Relaxed structures: Zr2Se3S3

Biaxial strain was applied to a sheet of Zr2Se3S3 in its plane. Positive strain is tensile. Only the atoms relaxed in the strained cells.

A sheet of Zr2Se3S3, relaxed in LDA (VASP):
8
Lattice="3.6528 0 0 0 5.1924 0 0 0 19.2558" pbc="T T F"
Se 0 0.766 6.512
S 0 2.992 6.844
Zr 1.826 1.843 8.227
Se 1.826 4.436 9.204
Se 0 1.827 10.24
Zr 0 4.425 11.212
S 1.826 0.277 12.704
S 1.826 3.387 12.712

A sheet of Zr2Se3S3, -2% biaxial strain in its plane, relaxed in LDA (VASP):
8
Lattice="3.5802 0 0 0 5.0885 0 0 0 19.2558" pbc="T T F"
Se 0 0.732 6.445
S 0 2.968 6.806
Zr 1.79 1.799 8.192
Se 1.79 4.341 9.21
Se 0 1.788 10.234
Zr 0 4.333 11.244
S 1.79 0.295 12.754
S 1.79 3.297 12.771

A sheet of Zr2Se3S3, -1% biaxial strain in its plane, relaxed in LDA (VASP):
8
Lattice="3.6167 0 0 0 5.1404 0 0 0 19.2558" pbc="T T F"
Se 0 0.748 6.481
S 0 2.979 6.826
Zr 1.808 1.821 8.212
Se 1.808 4.388 9.207
Se 0 1.808 10.236
Zr 0 4.379 11.226
S 1.808 0.287 12.727
S 1.808 3.343 12.74

A sheet of Zr2Se3S3, +1% biaxial strain in its plane, relaxed in LDA (VASP):
8
Lattice="3.6898 0 0 0 5.2442 0 0 0 19.2558" pbc="T T F"
Se 0 0.782 6.545
S 0 3.005 6.861
Zr 1.845 1.864 8.242
Se 1.845 4.483 9.202
Se 0 1.847 10.242
Zr 0 4.47 11.198
S 1.845 0.268 12.68
S 1.845 3.432 12.686

A sheet of Zr2Se3S3, +2% biaxial strain in its plane, relaxed in LDA (VASP):
8
Lattice="3.7263 0 0 0 5.2961 0 0 0 19.2558" pbc="T T F"
Se 0 0.799 6.576
S 0 3.02 6.878
Zr 1.863 1.886 8.256
Se 1.863 4.529 9.199
Se 0 1.866 10.245
Zr 0 4.515 11.184
S 1.863 0.259 12.657
S 1.863 3.477 12.66
